Computed properties of Ni3AgIn2 (I4mm)

This crystal was derived from Ni3AuIn2 (I4mm; itself made from CuAuSn by substitution) by replacing Au by Ag.

PBEsol: plane-wave DFT (VASP), gave the structure
SevenNet-0: machine-learned potential, relaxed for itself

Computing times, on virtual CPUs of a shared server
Method | k-points | One run
PBEsol (VASP) | 10×10×10 | 2.2 min on 1 CPU
r2SCAN (VASP) | 10×10×10 | 4.2 min on 6 CPUs
SevenNet-0 | n/a | under 1 s on 1 CPU
One run is the wall time to compute the 6-atom cell from scratch, at fixed geometry with those k-points, plus any analysis of its bands, orbitals and charges, which differs between methods.

A machine-learned potential finds that this structure, once disturbed, distorts and gains at least 35 meV per atom. The density of states is a broadened average over interpolated bands, and can be 20% or more from the value at the Fermi level itself. The properties listed below are for a state with no moment on Ni.

Property | Method and value
Formation energy (eV/atom) | PBEsol gives 0.028, SevenNet-0 gives 0.018
Volume per atom (Å³) | PBEsol gives 15.49, SevenNet-0 gives 16.32
Bulk modulus (GPa) | SevenNet-0 gives 109
Density of states at E_F (states/eV per atom) | PBEsol gives 0.64

It has no band gap in PBEsol, and the states at the Fermi level are mainly Ni d.

At 0 K, SevenNet-0 finds a vibration that is very soft or unstable. In PBEsol it is unstable against its elements.

{"space_group": "I4mm (No. 107)", "abc_angstrom": [3.864, 3.864, 12.448], "angles": [90, 90, 90], "sites": [["Ni", "4b", 0, 0.5, 0.0062], ["Ni", "2a", 0, 0, 0.128], ["In", "2a", 0, 0, 0.3418], ["In", "2a", 0, 0, 0.649], ["Ag", "2a", 0, 0, 0.8687]]}